Sn3S5Se (P31m)

The starting structure is that of SnS2 (P-3m1), with 1/6 of the S replaced by Se in one ordered arrangement.

Method
Our DFT code relaxed the cell in r2SCAN+D3(BJ), with our DFT code's soft PAW datasets, plane waves to 500 eV, Gaussian smearing of 0.02 eV. A copy was also relaxed with the hybrid HSE06+D3(BJ) (our DFT code) and rVV10 (our DFT code).

Computing times, on virtual CPUs of a shared AMD EPYC server
Method | k-points | One run
r2SCAN+D3(BJ) (our DFT code) | 5×5×4 | 39 s on 1 CPU
r2SCAN+D3(BJ) (VASP) | 5×5×4 | not given
rVV10 (our DFT code) | 5×5×4 | 28 s on 1 CPU
HLE17 (VASP) | 5×5×4 | not given
TASK (GPAW) | 5×5×4 | not given
HSEsol (our DFT code) | 3×3×3 | 59 s on 1 CPU
HSE06+D3(BJ) (our DFT code) | 3×3×3 | 58 s on 1 CPU
One run is the wall time to compute the 9-atom cell from scratch, at fixed geometry with those k-points, plus any analysis of its bands, orbitals and charges, which differs between methods. Semilocal runs correct the energies, forces and stresses of HSE06+D3(BJ) (our DFT code) for a coarse k-mesh, and a single run's time leaves them out.

The formation energy's elemental references include the S8 molecule. HSE06+D3(BJ) (our DFT code): In tests on layered crystals, this functional made a layer's own lattice about 1% too small, and put the layers about 3% too close. The HSE06+D3(BJ) k-mesh is coarse, which can put its gap about 0.05 eV off.

Structure
Trigonal, P31m (No. 157), with a = 6.384 Å, c = 6.016 Å
S 3c (0, 0.3330, 0.755), 2b (1/3, 2/3, 0.239)
Se 1a (0, 0, 0.264)
Sn 3c (0, 0.6634, 0.997)

Properties
Property | Method and value
Band gap (eV) | r2SCAN+D3(BJ) gives 1.60, HSE06+D3(BJ) gives 2.02, rVV10 gives 0.85
Formation energy (eV/atom) | r2SCAN+D3(BJ) gives −0.570, HSE06+D3(BJ) gives −0.591, rVV10 gives −0.462
Volume per atom (Å³) | r2SCAN+D3(BJ) gives 23.60, HSE06+D3(BJ) gives 22.26, rVV10 gives 24.19
Bulk modulus (GPa) | HSE06+D3(BJ) gives 42, rVV10 gives 36

In r2SCAN+D3(BJ) the gap is indirect; the valence edge is mainly S p and Se p; the conduction edge is mainly S p and Sn s.

Experiment
The measured band gap is 1.92 eV (Yu et al., 2015; the middle of 3 reports; on samples of about this composition whose sites are disordered), while HSE06+D3(BJ) gives 2.02 eV.

Stability
At 0 K, r2SCAN+D3(BJ) finds no imaginary vibration at the zone centre.